Relaxed structures: CrPt2

In CrPt2, every Pt atom was replaced by Pd or Ag. Each began in the structure of CrPt2, and the atoms and the lattice relaxed within its symmetry.

CrPt2 (Cmcm), spin-polarized, relaxed in PBEsol (VASP):
{"group": "Cmcm", "cell": {"a": 3.747, "b": 11.678, "c": 3.877}, "sites": [["Cr", "4c", 0, 0.088, 0.75], ["Pt", "4c", 0, 0.2522, 0.25], ["Pt", "4c", 0, 0.4225, 0.75]]}

CrPd2 (Cmcm), spin-polarized, not the ground state, relaxed in PBEsol (VASP):
{"group": "Cmcm", "cell": {"a": 3.699, "b": 11.643, "c": 3.915}, "sites": [["Cr", "4c", 0, 0.0889, 0.75], ["Pd", "4c", 0, 0.2524, 0.25], ["Pd", "4c", 0, 0.4211, 0.75]]}

CrAg2 (Cmcm), spin-polarized, not the ground state, relaxed in PBEsol (VASP):
{"group": "Cmcm", "cell": {"a": 3.91, "b": 12.251, "c": 4.081}, "sites": [["Ag", "4c", 0, 0.2492, 0.25], ["Ag", "4c", 0, 0.4195, 0.75], ["Cr", "4c", 0, 0.0864, 0.75]]}

CrAg2 (Cmcm), held on the lattice of CrPt2, spin-polarized, relaxed in r2SCAN (VASP):
{"group": "Cmcm", "cell": {"a": 3.767, "b": 11.964, "c": 3.965}, "sites": [["Ag", "4c", 0, 0.2496, 0.25], ["Ag", "4c", 0, 0.4192, 0.75], ["Cr", "4c", 0, 0.0859, 0.75]]}

CrAg2 (Cmcm), held on the lattice of CrPt2, spin-polarized, relaxed in PBEsol (VASP):
{"group": "Cmcm", "cell": {"a": 3.747, "b": 11.678, "c": 3.877}, "sites": [["Ag", "4c", 0, 0.2495, 0.25], ["Ag", "4c", 0, 0.4195, 0.75], ["Cr", "4c", 0, 0.0845, 0.75]]}
